Computed properties of Li2Ge (Cmcm)

Li2Ge was built from Li2Ga (Cmcm) by replacing Ga by Ge.

Method
Structure relaxed by PBEsol in our DFT code. Relaxed separately: the hybrid HSE06 (our DFT code) and LDA (VASP).

Computing times, on virtual CPUs of a shared AMD EPYC server
Method | k-points | One run
PBEsol (our DFT code) | 9×9×9 | 26 s on 1 CPU
LDA (VASP) | 9×9×9 | not given
r2SCAN (our DFT code) | 9×9×9 | 23 s on 1 CPU
OFR2 (VASP) | 9×9×9 | not given
HSE06 (our DFT code) | 7×7×7 | 54 s on 2 CPUs
One run is the wall time to compute the 6-atom cell from scratch, at fixed geometry with those k-points, plus any analysis of its bands, orbitals and charges, which differs between methods.

A machine-learned potential finds that this structure, once disturbed, distorts and gains at least 17 meV per atom. HSE06 tends to make a metal's bands too wide and its moments too large, so a GGA is often nearer to measurement. The density of states is a broadened average over interpolated bands, and can be 20% or more from the value at the Fermi level itself.

Structure
The crystal is orthorhombic (Cmcm). Its primitive cell in extended XYZ format, in Å:
6
Lattice="-4.3084 2.2516 0 4.3084 2.2516 0 0 0 -4.6423" pbc="T T T"
Li -3.569 2.252 -1.161
Li 3.569 2.252 -3.482
Li 2.103 2.252 -1.161
Li -2.103 2.252 -3.482
Ge -0.683 2.252 -1.161
Ge 0.683 2.252 -3.482

Stability
At 0 K, PBEsol finds almost no stiffness against one strain.

Properties
Property | PBEsol | HSE06 | LDA
Formation energy (eV/atom) | −0.334 | −0.310 | −0.374
Volume per atom (Å³) | 15.01 | 15.43 | 14.31
Bulk modulus (GPa) | n/a | 38 | n/a
Density of states at E_F (states/eV per atom) | 0.22 | 0.19 | 0.21
Shear modulus (GPa) | n/a | 23 | n/a
Debye temperature from elasticity (K) | n/a | 362 | n/a
Highest phonon at Γ (cm⁻¹) | 407 | 414 | n/a

It has no band gap in PBEsol. It has none in HSE06 either. The machine-learned potential SevenNet-0 has no result, as it relaxes the crystal to another structure.